Relaxed structures: Ge3Si5

In Ge3Si5, one Ge atom in 24 (site 1 of 2) was replaced by Al, As or Sn. All runs used one cell of 64 atoms, in which the atoms and the lattice relaxed.

Al substituting for Ge (site 1 of 2) in Ge3Si5 (I-42m), 1 in 24, relaxed in r2SCAN:
{"group": "I-42m", "cell": {"a": 11.045, "c": 22.107}, "sites": [["Al", "2a", 0, 0, 0], ["Ge", "2b", 0, 0, 0.5], ["Ge", "4c", 0, 0.5, 0], ["Ge", "8i", 0.2497, 0.2497, 0.25], ["Ge", "16j", 0.0001, 0.25, 0.6248], ["Ge", "16j", 0.0014, 0.2507, 0.8747], ["Si", "4d", 0, 0.5, 0.25], ["Si", "4e", 0, 0, 0.2499], ["Si", "8i", 0.1232, 0.1232, 0.1877], ["Si", "8i", 0.1234, 0.1234, 0.688], ["Si", "8i", 0.1261, 0.1261, 0.4383], ["Si", "8i", 0.128, 0.128, 0.9375], ["Si", "8i", 0.2496, 0.2496, 0.4995], ["Si", "16j", 0.1224, 0.3765, 0.3116], ["Si", "16j", 0.1265, 0.3728, 0.0618]]}

Al substituting for Ge (site 1 of 2) in Ge3Si5 (I-42m), 1 in 24, relaxed in PBEsol:
{"group": "I-42m", "cell": {"a": 11.031, "c": 22.078}, "sites": [["Al", "2a", 0, 0, 0], ["Ge", "2b", 0, 0, 0.5], ["Ge", "4c", 0, 0.5, 0], ["Ge", "8i", 0.2497, 0.2497, 0.25], ["Ge", "16j", 0.0001, 0.25, 0.6248], ["Ge", "16j", 0.0014, 0.2507, 0.8747], ["Si", "4d", 0, 0.5, 0.25], ["Si", "4e", 0, 0, 0.2499], ["Si", "8i", 0.1231, 0.1231, 0.1877], ["Si", "8i", 0.1234, 0.1234, 0.6881], ["Si", "8i", 0.1262, 0.1262, 0.4383], ["Si", "8i", 0.128, 0.128, 0.9376], ["Si", "8i", 0.2496, 0.2496, 0.4995], ["Si", "16j", 0.1223, 0.3766, 0.3116], ["Si", "16j", 0.1266, 0.3726, 0.0618]]}

As substituting for Ge (site 1 of 2) in Ge3Si5 (I-42m), 1 in 24, relaxed in r2SCAN:
{"group": "I-42m", "cell": {"a": 11.053, "c": 21.98}, "sites": [["As", "2a", 0, 0, 0], ["Ge", "2b", 0, 0, 0.5], ["Ge", "4c", 0, 0.5, 0], ["Ge", "8i", 0.2496, 0.2496, 0.75], ["Ge", "16j", 0.0003, 0.25, 0.3749], ["Ge", "16j", 0.0014, 0.25, 0.125], ["Si", "4d", 0, 0.5, 0.25], ["Si", "4e", 0, 0, 0.2502], ["Si", "8i", 0.1232, 0.1232, 0.6881], ["Si", "8i", 0.1233, 0.1233, 0.1886], ["Si", "8i", 0.1271, 0.1271, 0.438], ["Si", "8i", 0.1289, 0.1289, 0.9374], ["Si", "8i", 0.2496, 0.2496, 0.5007], ["Si", "16j", 0.1234, 0.3762, 0.8119], ["Si", "16j", 0.1261, 0.3731, 0.5618]]}

As substituting for Ge (site 1 of 2) in Ge3Si5 (I-42m), 1 in 24, relaxed in PBEsol:
{"group": "I-42m", "cell": {"a": 11.041, "c": 21.945}, "sites": [["As", "2a", 0, 0, 0], ["Ge", "2b", 0, 0, 0.5], ["Ge", "4c", 0, 0.5, 0], ["Ge", "8i", 0.2496, 0.2496, 0.75], ["Ge", "16j", 0.0004, 0.25, 0.3749], ["Ge", "16j", 0.0015, 0.25, 0.125], ["Si", "4d", 0, 0.5, 0.25], ["Si", "4e", 0, 0, 0.2503], ["Si", "8i", 0.1232, 0.1232, 0.6881], ["Si", "8i", 0.1232, 0.1232, 0.1887], ["Si", "8i", 0.1272, 0.1272, 0.4381], ["Si", "8i", 0.129, 0.129, 0.9375], ["Si", "8i", 0.2496, 0.2496, 0.5008], ["Si", "16j", 0.1233, 0.3762, 0.8119], ["Si", "16j", 0.1261, 0.373, 0.5618]]}

Sn substituting for Ge (site 1 of 2) in Ge3Si5 (I-42m), 1 in 24, relaxed in r2SCAN:
{"group": "I-42m", "cell": {"a": 11.069, "c": 22.122}, "sites": [["Ge", "2b", 0, 0, 0.5], ["Ge", "4c", 0, 0.5, 0], ["Ge", "8i", 0.2498, 0.2498, 0.25], ["Ge", "16j", 0.0002, 0.2498, 0.6249], ["Ge", "16j", 0.0002, 0.2523, 0.8738], ["Si", "4d", 0, 0.5, 0.25], ["Si", "4e", 0, 0, 0.2502], ["Si", "8i", 0.1231, 0.1231, 0.1881], ["Si", "8i", 0.1235, 0.1235, 0.6881], ["Si", "8i", 0.1255, 0.1255, 0.4382], ["Si", "8i", 0.1338, 0.1338, 0.9346], ["Si", "8i", 0.248, 0.248, 0.4999], ["Si", "16j", 0.1217, 0.3761, 0.3114], ["Si", "16j", 0.1266, 0.3733, 0.0618], ["Sn", "2a", 0, 0, 0]]}

Sn substituting for Ge (site 1 of 2) in Ge3Si5 (I-42m), 1 in 24, relaxed in PBEsol:
{"group": "I-42m", "cell": {"a": 11.055, "c": 22.091}, "sites": [["Ge", "2b", 0, 0, 0.5], ["Ge", "4c", 0, 0.5, 0], ["Ge", "8i", 0.2498, 0.2498, 0.25], ["Ge", "16j", 0.0001, 0.2523, 0.8738], ["Ge", "16j", 0.0002, 0.2498, 0.6248], ["Si", "4d", 0, 0.5, 0.25], ["Si", "4e", 0, 0, 0.2502], ["Si", "8i", 0.123, 0.123, 0.1882], ["Si", "8i", 0.1234, 0.1234, 0.6881], ["Si", "8i", 0.1256, 0.1256, 0.4383], ["Si", "8i", 0.1339, 0.1339, 0.9346], ["Si", "8i", 0.248, 0.248, 0.4999], ["Si", "16j", 0.1216, 0.3762, 0.3113], ["Si", "16j", 0.1266, 0.3732, 0.0618], ["Sn", "2a", 0, 0, 0]]}
